Crystal record: Li2TaBiN4 (C2/m)

This crystal was built from Li2TaNbN4 (C2/m; itself made from NaTaN2 by substitution) by replacing Nb by Bi.

Method
The geometry is from LDA (VASP, 520 eV cutoff) under symmetry constraints. Values from the machine-learned potential MACE-MPA-0 follow a separate relaxation.

Computing times, on virtual CPUs of a shared server
Method | k-points | One run
LDA (VASP) | 13×13×7 | 4.2 min on 4 CPUs
MACE-MPA-0 | n/a | under 1 s on 1 CPU
One run is the wall time to compute the 8-atom cell from scratch, at fixed geometry with those k-points, plus any analysis of its bands, orbitals and charges, which differs between methods.

A machine-learned potential finds that this structure, once disturbed, distorts and gains at least 5 meV per atom. The density of states is a broadened average over interpolated bands, and can be 20% or more from the value at the Fermi level itself. The orbitals' densities at the program's own Fermi level add up to more than the LDA density of states. Two such values in three are over 10% too low, and some by half.

Structure
{"space_group": "C2/m (No. 12)", "abc_angstrom": [10.189, 3.12, 5.694], "angles": [90, 96.59, 90], "sites": [["Li", "4i", 0.2486, 0, 0.7083], ["N", "4i", 0.1132, 0, 0.3841], ["N", "4i", 0.3866, 0, 0.1621], ["Bi", "2a", 0, 0, 0], ["Ta", "2d", 0, 0.5, 0.5]]}

Stability
At 0 K, MACE-MPA-0 finds it unstable, with imaginary vibration at the zone centre (down to 180i cm⁻¹).

Properties
Method | Formation energy (eV/atom) | Volume per atom (Å³) | Bulk modulus (GPa) | Density of states at E_F (states/eV per atom)
LDA | −0.451 | 11.24 | n/a | 0.17
MACE-MPA-0 | −0.271 | 11.93 | 105 | n/a

It has no band gap in LDA, and the states at the Fermi level are mainly N p.